Trigonal Hf2ZrNbTe8 from first principles

Hf2ZrNbTe8 was built from Hf2ZrNbS8 (P-3m1; itself made from HfS2 by substitution) by replacing S by Te.

Method
GPAW relaxed the cell in PBE+D3(BJ), with GPAW's PBE PAW data sets, plane waves to 550 eV, Gaussian smearing of 0.1 eV, D3(BJ) dispersion. That geometry also served for r2SCAN (VASP).

Computing times, on virtual CPUs of a shared server
Method | k-points | One run
PBE+D3(BJ) (GPAW) | 10×10×1 | 2.6 min on 4 CPUs
r2SCAN (VASP) | 10×10×1 | not given
One run is the wall time to compute the 12-atom cell from scratch, at fixed geometry with those k-points, plus any analysis of its bands, orbitals and charges, which differs between methods.

The density of states is a broadened average over interpolated bands, and can be 20% or more from the value at the Fermi level itself.

Structure
{"space_group": "P-3m1 (No. 164)", "abc_angstrom": [3.805, 3.805, 26.102], "angles": [90, 90, 120], "sites": [["Te", "2d", 0.6667, 0.3333, 0.1779], ["Te", "2d", 0.3333, 0.6667, 0.0673], ["Te", "2d", 0.6667, 0.3333, 0.4291], ["Te", "2d", 0.3333, 0.6667, 0.3179], ["Zr", "1b", 0, 0, 0.5], ["Nb", "1a", 0, 0, 0], ["Hf", "2c", 0, 0, 0.2479]]}

Properties
Property | PBE+D3(BJ) | r2SCAN
Formation energy (eV/atom) | −0.724 | n/a
Volume per atom (Å³) | 27.27 | n/a
Density of states within 0.4 eV of E_F (states/eV per atom) | 0.42 | 0.37

It has no band gap in PBE+D3(BJ), and the states at the Fermi level are mainly Nb d and Te p.